Relaxed structures: NiAl

In NiAl, every Al atom was replaced by Be or Ga. Each began in the structure of NiAl, and the atoms and the lattice relaxed within its symmetry.

NiBe (Pm-3m), relaxed in SCAN (VASP):
{"group": "Pm-3m", "cell": {"a": 2.576}, "sites": [["Be", "1b", 0.5, 0.5, 0.5], ["Ni", "1a", 0, 0, 0]]}

NiGa (Pm-3m), relaxed in SCAN (VASP):
{"group": "Pm-3m", "cell": {"a": 2.868}, "sites": [["Ga", "1b", 0.5, 0.5, 0.5], ["Ni", "1a", 0, 0, 0]]}

NiGa (Pm-3m), held on the lattice of NiAl, spin-polarized, relaxed in SCAN (VASP):
{"group": "Pm-3m", "cell": {"a": 2.854}, "sites": [["Ga", "1b", 0.5, 0.5, 0.5], ["Ni", "1a", 0, 0, 0]]}
